Relaxed structures: CuInTe2

In CuInTe2, one In atom in 8 was replaced by Al, Si or Ga. All runs used one cell of 32 atoms, in which the atoms and the lattice relaxed.

CuInTe2 (I-42d), relaxed in HISS+SOC:
{"group": "I-42d", "cell": {"a": 6.225, "c": 12.47}, "sites": [["Cu", "4a", 0, 0, 0], ["In", "4b", 0, 0, 0.5], ["Te", "8d", 0.2245, 0.75, 0.125]]}

Al substituting for In in CuInTe2 (I-42d), 1 in 8, relaxed in r2SCAN:
{"group": "I-4", "cell": {"a": 8.787, "c": 24.827}, "sites": [["Al", "2d", 0, 0.5, 0.75], ["Cu", "4e", 0, 0, 0.25], ["Cu", "4f", 0, 0.5, 0.0027], ["Cu", "8g", 0.2459, 0.2534, 0.6263], ["In", "2a", 0, 0, 0], ["In", "2b", 0, 0, 0.5], ["In", "2c", 0, 0.5, 0.25], ["In", "8g", 0.2471, 0.2521, 0.8741], ["Te", "8g", 0.0155, 0.2459, 0.6915], ["Te", "8g", 0.0171, 0.731, 0.9384], ["Te", "8g", 0.0171, 0.7363, 0.4355], ["Te", "8g", 0.0172, 0.2329, 0.1874]]}

Al substituting for In in CuInTe2 (I-42d), 1 in 8, relaxed in PBEsol:
{"group": "I-4", "cell": {"a": 8.717, "c": 24.609}, "sites": [["Al", "2d", 0, 0.5, 0.75], ["Cu", "4e", 0, 0, 0.2502], ["Cu", "4f", 0, 0.5, 0.0027], ["Cu", "8g", 0.2455, 0.2535, 0.6263], ["In", "2a", 0, 0, 0], ["In", "2b", 0, 0, 0.5], ["In", "2c", 0, 0.5, 0.25], ["In", "8g", 0.2473, 0.2517, 0.8742], ["Te", "8g", 0.0169, 0.2437, 0.6914], ["Te", "8g", 0.0187, 0.7293, 0.9384], ["Te", "8g", 0.019, 0.2312, 0.1874], ["Te", "8g", 0.0191, 0.7346, 0.4355]]}

Al substituting for In in CuInTe2 (I-42d), 1 in 8, relaxed in HSE06:
{"group": "I-4", "cell": {"a": 8.808, "c": 24.931}, "sites": [["Al", "2d", 0, 0.5, 0.75], ["Cu", "4e", 0, 0, 0.2502], ["Cu", "4f", 0, 0.5, 0.0026], ["Cu", "8g", 0.2461, 0.253, 0.6263], ["In", "2a", 0, 0, 0], ["In", "2b", 0, 0, 0.5], ["In", "2c", 0, 0.5, 0.25], ["In", "8g", 0.2469, 0.2521, 0.874], ["Te", "8g", 0.013, 0.2485, 0.6914], ["Te", "8g", 0.014, 0.739, 0.4355], ["Te", "8g", 0.0145, 0.7338, 0.9383], ["Te", "8g", 0.0145, 0.2355, 0.1875]]}

Al substituting for In in CuInTe2 (I-42d), 1 in 8, relaxed in HISS+SOC:
{"group": "I-4", "cell": {"a": 8.772, "c": 24.83}, "sites": [["Al", "2d", 0, 0.5, 0.75], ["Cu", "4e", 0, 0, 0.2503], ["Cu", "4f", 0, 0.5, 0.0025], ["Cu", "8g", 0.2463, 0.2527, 0.6262], ["In", "2a", 0, 0, 0], ["In", "2b", 0, 0, 0.5], ["In", "2c", 0, 0.5, 0.25], ["In", "8g", 0.247, 0.2521, 0.874], ["Te", "8g", 0.012, 0.2491, 0.6912], ["Te", "8g", 0.0128, 0.74, 0.4356], ["Te", "8g", 0.0133, 0.2367, 0.1875], ["Te", "8g", 0.0134, 0.7351, 0.9382]]}

Si substituting for In in CuInTe2 (I-42d), 1 in 8, relaxed in r2SCAN:
{"group": "I-4", "cell": {"a": 8.806, "c": 24.801}, "sites": [["Cu", "4e", 0, 0, 0.2494], ["Cu", "4f", 0, 0.5, 0.0019], ["Cu", "8g", 0.2445, 0.2529, 0.6264], ["In", "2a", 0, 0, 0], ["In", "2b", 0, 0, 0.5], ["In", "2c", 0, 0.5, 0.25], ["In", "8g", 0.2478, 0.7493, 0.6257], ["Si", "2d", 0, 0.5, 0.75], ["Te", "8g", 0.0155, 0.2395, 0.6913], ["Te", "8g", 0.0164, 0.7313, 0.9378], ["Te", "8g", 0.0172, 0.2338, 0.1871], ["Te", "8g", 0.0182, 0.7354, 0.4362]]}

Si substituting for In in CuInTe2 (I-42d), 1 in 8, relaxed in PBEsol:
{"group": "I-4", "cell": {"a": 8.735, "c": 24.577}, "sites": [["Cu", "4e", 0, 0, 0.2492], ["Cu", "4f", 0, 0.5, 0.0025], ["Cu", "8g", 0.2438, 0.2537, 0.6265], ["In", "2a", 0, 0, 0], ["In", "2b", 0, 0, 0.5], ["In", "2c", 0, 0.5, 0.25], ["In", "8g", 0.2481, 0.7488, 0.6257], ["Si", "2d", 0, 0.5, 0.75], ["Te", "8g", 0.0167, 0.2388, 0.6916], ["Te", "8g", 0.0181, 0.7291, 0.9381], ["Te", "8g", 0.0192, 0.2321, 0.187], ["Te", "8g", 0.0202, 0.7343, 0.4358]]}

Si substituting for In in CuInTe2 (I-42d), 1 in 8, relaxed in HSE06:
{"group": "I-4", "cell": {"a": 8.82, "c": 24.934}, "sites": [["Cu", "4e", 0, 0, 0.2494], ["Cu", "4f", 0, 0.5, 0.0016], ["Cu", "8g", 0.2452, 0.2529, 0.6264], ["In", "2a", 0, 0, 0], ["In", "2b", 0, 0, 0.5], ["In", "2c", 0, 0.5, 0.25], ["In", "8g", 0.2479, 0.7498, 0.6257], ["Si", "2d", 0, 0.5, 0.75], ["Te", "8g", 0.0126, 0.2424, 0.6912], ["Te", "8g", 0.0134, 0.7343, 0.9377], ["Te", "8g", 0.0143, 0.2365, 0.1872], ["Te", "8g", 0.0156, 0.7379, 0.4363]]}

Ga substituting for In in CuInTe2 (I-42d), 1 in 8, relaxed in r2SCAN:
{"group": "I-4", "cell": {"a": 8.785, "c": 24.836}, "sites": [["Cu", "4e", 0, 0, 0.2504], ["Cu", "4f", 0, 0.5, 0.0025], ["Cu", "8g", 0.2457, 0.2533, 0.6263], ["Ga", "2d", 0, 0.5, 0.75], ["In", "2a", 0, 0, 0], ["In", "2b", 0, 0, 0.5], ["In", "2c", 0, 0.5, 0.25], ["In", "8g", 0.2474, 0.2524, 0.874], ["Te", "8g", 0.0161, 0.2447, 0.6911], ["Te", "8g", 0.0169, 0.7312, 0.9383], ["Te", "8g", 0.017, 0.2328, 0.1874], ["Te", "8g", 0.0172, 0.7362, 0.4356]]}

Ga substituting for In in CuInTe2 (I-42d), 1 in 8, relaxed in PBEsol:
{"group": "I-4", "cell": {"a": 8.715, "c": 24.618}, "sites": [["Cu", "4e", 0, 0, 0.2505], ["Cu", "4f", 0, 0.5, 0.0026], ["Cu", "8g", 0.2455, 0.2534, 0.6263], ["Ga", "2d", 0, 0.5, 0.75], ["In", "2a", 0, 0, 0], ["In", "2b", 0, 0, 0.5], ["In", "2c", 0, 0.5, 0.25], ["In", "8g", 0.2476, 0.2523, 0.8741], ["Te", "8g", 0.0176, 0.2428, 0.6911], ["Te", "8g", 0.0185, 0.7294, 0.9383], ["Te", "8g", 0.0187, 0.2311, 0.1874], ["Te", "8g", 0.0192, 0.7345, 0.4356]]}

Ga substituting for In in CuInTe2 (I-42d), 1 in 8, relaxed in HSE06:
{"group": "I-4", "cell": {"a": 8.807, "c": 24.946}, "sites": [["Cu", "4e", 0, 0, 0.2504], ["Cu", "4f", 0, 0.5, 0.0025], ["Cu", "8g", 0.246, 0.2531, 0.6263], ["Ga", "2d", 0, 0.5, 0.75], ["In", "2a", 0, 0, 0], ["In", "2b", 0, 0, 0.5], ["In", "2c", 0, 0.5, 0.25], ["In", "8g", 0.2472, 0.2523, 0.874], ["Te", "8g", 0.0135, 0.2474, 0.6911], ["Te", "8g", 0.0142, 0.7389, 0.4356], ["Te", "8g", 0.0143, 0.7339, 0.9382], ["Te", "8g", 0.0144, 0.2355, 0.1874]]}

Ga substituting for In in CuInTe2 (I-42d), 1 in 8, relaxed in HISS+SOC:
{"group": "I-4", "cell": {"a": 8.768, "c": 24.839}, "sites": [["Cu", "4e", 0, 0, 0.2504], ["Cu", "4f", 0, 0.5, 0.0025], ["Cu", "8g", 0.2461, 0.253, 0.6263], ["Ga", "2d", 0, 0.5, 0.75], ["In", "2a", 0, 0, 0], ["In", "2b", 0, 0, 0.5], ["In", "2c", 0, 0.5, 0.25], ["In", "8g", 0.2471, 0.2524, 0.874], ["Te", "8g", 0.0124, 0.2486, 0.6911], ["Te", "8g", 0.013, 0.74, 0.4356], ["Te", "8g", 0.0132, 0.2366, 0.1875], ["Te", "8g", 0.0132, 0.7351, 0.9382]]}
